Relaxed structures: Mn2RuSi

In Mn2RuSi, every Ru atom was replaced by Fe, Co or Os. Each began in the structure of Mn2RuSi, and the atoms and the lattice relaxed within its symmetry.

Mn2RuSi (F-43m), spin-polarized, relaxed in r2SCAN (our DFT code) (doubtful: the run may have ended in a false, metastable or unconverged electronic or spin state):
{"group": "F-43m", "cell": {"a": 5.968}, "sites": [["Mn", "4a", 0, 0, 0], ["Mn", "4c", 0.25, 0.25, 0.25], ["Ru", "4b", 0, 0, 0.5], ["Si", "4d", 0.25, 0.25, 0.75]]}

Mn2RuSi (F-43m), spin-polarized, relaxed in OFR2 (VASP) (doubtful):
{"group": "F-43m", "cell": {"a": 5.725}, "sites": [["Mn", "4a", 0, 0, 0], ["Mn", "4c", 0.25, 0.25, 0.25], ["Ru", "4b", 0, 0, 0.5], ["Si", "4d", 0.25, 0.25, 0.75]]}

Mn2RuSi (F-43m), spin-polarized, relaxed in HSE06 (our DFT code):
{"group": "F-43m", "cell": {"a": 6.021}, "sites": [["Mn", "4a", 0, 0, 0], ["Mn", "4c", 0.25, 0.25, 0.25], ["Ru", "4b", 0, 0, 0.5], ["Si", "4d", 0.25, 0.25, 0.75]]}

Mn2RuSi (F-43m), spin-polarized, relaxed in HISS (our DFT code):
{"group": "F-43m", "cell": {"a": 6.019}, "sites": [["Mn", "4a", 0, 0, 0], ["Mn", "4c", 0.25, 0.25, 0.25], ["Ru", "4b", 0, 0, 0.5], ["Si", "4d", 0.25, 0.25, 0.75]]}

Mn2CoSi (F-43m), spin-polarized, relaxed in HSE06 (our DFT code) (doubtful):
{"group": "F-43m", "cell": {"a": 5.894}, "sites": [["Co", "4b", 0, 0, 0.5], ["Mn", "4a", 0, 0, 0], ["Mn", "4c", 0.25, 0.25, 0.25], ["Si", "4d", 0.25, 0.25, 0.75]]}

Mn2CoSi (F-43m), spin-polarized, relaxed in HISS (our DFT code) (doubtful):
{"group": "F-43m", "cell": {"a": 5.887}, "sites": [["Co", "4b", 0, 0, 0.5], ["Mn", "4a", 0, 0, 0], ["Mn", "4c", 0.25, 0.25, 0.25], ["Si", "4d", 0.25, 0.25, 0.75]]}

Mn2OsSi (F-43m), spin-polarized, not the ground state, relaxed in PBEsol (our DFT code):
{"group": "F-43m", "cell": {"a": 5.739}, "sites": [["Mn", "4a", 0, 0, 0], ["Mn", "4c", 0.25, 0.25, 0.25], ["Os", "4b", 0, 0, 0.5], ["Si", "4d", 0.25, 0.25, 0.75]]}

Mn2OsSi (F-43m), spin-polarized, not the ground state, relaxed in HSE06 (our DFT code):
{"group": "F-43m", "cell": {"a": 6.036}, "sites": [["Mn", "4a", 0, 0, 0], ["Mn", "4c", 0.25, 0.25, 0.25], ["Os", "4b", 0, 0, 0.5], ["Si", "4d", 0.25, 0.25, 0.75]]}

Mn2OsSi (F-43m), spin-polarized, not the ground state, relaxed in HISS (our DFT code):
{"group": "F-43m", "cell": {"a": 6.031}, "sites": [["Mn", "4a", 0, 0, 0], ["Mn", "4c", 0.25, 0.25, 0.25], ["Os", "4b", 0, 0, 0.5], ["Si", "4d", 0.25, 0.25, 0.75]]}

Mn2CoSi (F-43m), held on the lattice of Mn2RuSi, spin-polarized, relaxed in r2SCAN (our DFT code) (doubtful: a control may not isolate what it is meant to, or may not be quite as described):
{"group": "F-43m", "cell": {"a": 5.798}, "sites": [["Co", "4b", 0, 0, 0.5], ["Mn", "4a", 0, 0, 0], ["Mn", "4c", 0.25, 0.25, 0.25], ["Si", "4d", 0.25, 0.25, 0.75]]}

Mn2CoSi (F-43m), held on the lattice of Mn2RuSi, spin-polarized, relaxed in PBEsol (our DFT code) (doubtful):
{"group": "F-43m", "cell": {"a": 5.716}, "sites": [["Co", "4b", 0, 0, 0.5], ["Mn", "4a", 0, 0, 0], ["Mn", "4c", 0.25, 0.25, 0.25], ["Si", "4d", 0.25, 0.25, 0.75]]}

Mn2CoSi (F-43m), held on the lattice of Mn2RuSi, spin-polarized, relaxed in OFR2 (VASP) (doubtful):
{"group": "F-43m", "cell": {"a": 5.725}, "sites": [["Co", "4b", 0, 0, 0.5], ["Mn", "4a", 0, 0, 0], ["Mn", "4c", 0.25, 0.25, 0.25], ["Si", "4d", 0.25, 0.25, 0.75]]}

Mn2CoSi (F-43m), held on the lattice of Mn2RuSi, spin-polarized, relaxed in HSE06 (our DFT code):
{"group": "F-43m", "cell": {"a": 6.021}, "sites": [["Co", "4b", 0, 0, 0.5], ["Mn", "4a", 0, 0, 0], ["Mn", "4c", 0.25, 0.25, 0.25], ["Si", "4d", 0.25, 0.25, 0.75]]}

Mn2CoSi (F-43m), held on the lattice of Mn2RuSi, spin-polarized, relaxed in HISS (our DFT code):
{"group": "F-43m", "cell": {"a": 6.019}, "sites": [["Co", "4b", 0, 0, 0.5], ["Mn", "4a", 0, 0, 0], ["Mn", "4c", 0.25, 0.25, 0.25], ["Si", "4d", 0.25, 0.25, 0.75]]}
